Relaxed structures: PtSSe

Sheets with different numbers of (100) layers were taken from layered PtSSe, stacked as in the bulk. Indices refer to the conventional cell of the ordered crystal (C2/m). On the hexagonal axes of the simpler crystal in which S and Se aren't told apart, (100) is of the type {0001}. Each sheet stands free in vacuum, and its atoms and in-plane lattice relaxed.

PtSSe (C2/m), relaxed in rev-vdW-DF2 (Quantum ESPRESSO):
{"group": "C2/m", "cell": {"a": 11.746, "b": 3.682, "c": 6.375, "beta": 122.49}, "sites": [["Pt", "4i", 0.2491, 0, 0.2563], ["S", "4i", 0.1268, 0.5, 0.2949], ["Se", "4i", 0.1191, 0, 0.7871]]}

A sheet of PtSSe (C2/m), 1 layer, relaxed in rev-vdW-DF2 (Quantum ESPRESSO):
6
Lattice="3.6247 0 0 0 6.2828 0 0 0 15.5985" pbc="T T F"
Se 0 2.079 6.463
S 1.812 5.217 6.555
Pt 1.812 3.168 7.808
Pt 0 6.225 7.791
S 0 4.177 9.043
Se 1.812 1.031 9.135

A sheet of PtSSe (C2/m), 2 layers, relaxed in rev-vdW-DF2 (Quantum ESPRESSO):
12
Lattice="3.646 0 0 0 6.3187 0 0 0 20.5423" pbc="T T F"
Se 0 2.088 6.378
S 1.823 5.247 6.462
Pt 1.823 3.186 7.716
Pt 0 6.259 7.701
S 0 4.197 8.931
Se 1.823 1.036 9.021
Se 1.823 5.22 11.521
S 0 2.059 11.611
Pt 1.823 3.07 12.826
Pt 0 6.316 12.841
S 1.823 1.009 14.08
Se 0 4.168 14.165

A sheet of PtSSe (C2/m), 3 layers, relaxed in rev-vdW-DF2 (Quantum ESPRESSO):
18
Lattice="3.656 0 0 0 6.3347 0 0 0 25.4861" pbc="T T F"
Se 0 2.095 6.341
S 1.828 5.261 6.424
Pt 1.828 3.195 7.675
Pt 0 6.275 7.659
S 0 4.209 8.884
Se 1.828 1.039 8.973
Se 1.828 5.23 11.429
S 0 2.065 11.512
Pt 1.828 3.076 12.736
Pt 0 6.332 12.75
S 1.828 1.008 13.974
Se 0 4.178 14.057
Se 0 2.034 16.513
S 1.828 5.199 16.602
Pt 1.828 3.133 17.827
Pt 0 6.213 17.811
Se 1.828 0.978 19.145
S 0 4.147 19.062
